Relaxed structures: PdNiGeSi

Shear strain was applied to PdNiGeSi between [100] and [010]. The strain is the decrease of the right angle between them, in hundredths of a radian. Indices refer to the conventional cell of the ordered crystal (Pm). Only the atoms relaxed in the strained cells.

PdNiGeSi (Pm), relaxed in LDA (VASP):
{"group": "Pm", "cell": {"a": 5.417, "b": 3.401, "c": 5.88, "beta": 90.42}, "sites": [["Ge", "1a", 0.6848, 0, 0.1034], ["Ge", "1b", 0.8195, 0.5, 0.5575], ["Ni", "1b", 0.0063, 0.5, 0.1937], ["Ni", "1b", 0.4776, 0.5, 0.3064], ["Pd", "1a", 0.0102, 0, 0.819], ["Pd", "1a", 0.4956, 0, 0.6849], ["Si", "1a", 0.1866, 0, 0.3974], ["Si", "1b", 0.3195, 0.5, 0.9377]]}

PdNiGeSi (Pm), +1.8% shear strain between [100] and [010], relaxed in LDA (VASP):
8
Lattice="5.417 0.0488 0.0007 0.0306 3.4005 0 -0.0438 -0.0004 5.88" pbc="T T T"
Ge 3.734 3.427 0.608
Ni 0.041 1.705 1.139
Ni 2.589 1.722 1.802
Si 1.023 3.409 2.337
Ge 4.431 1.741 3.278
Pd 2.655 0.026 4.028
Pd 0.019 0.001 4.816
Si 1.706 1.716 5.514

PdNiGeSi (Pm), +3.6% shear strain between [100] and [010], relaxed in LDA (VASP):
8
Lattice="5.417 0.0977 0.0007 0.0611 3.4005 0 -0.0438 -0.0008 5.88" pbc="T T T"
Ge 3.763 3.454 0.607
Ni 0.059 1.71 1.138
Ni 2.605 1.744 1.804
Si 1.053 3.417 2.338
Ge 4.447 1.782 3.276
Pd 2.654 0.052 4.028
Pd 0.018 0.003 4.816
Si 1.722 1.731 5.516

PdNiGeSi (Pm), +5.4% shear strain between [100] and [010], relaxed in LDA (VASP):
8
Lattice="5.417 0.1465 0.0007 0.0917 3.4005 0 -0.0438 -0.0012 5.88" pbc="T T T"
Ge 3.789 3.479 0.605
Ni 0.078 1.716 1.137
Ni 2.621 1.766 1.806
Si 1.082 3.424 2.339
Ge 4.464 1.823 3.273
Pd 2.652 0.077 4.027
Pd 0.016 0.005 4.817
Si 1.74 1.747 5.518
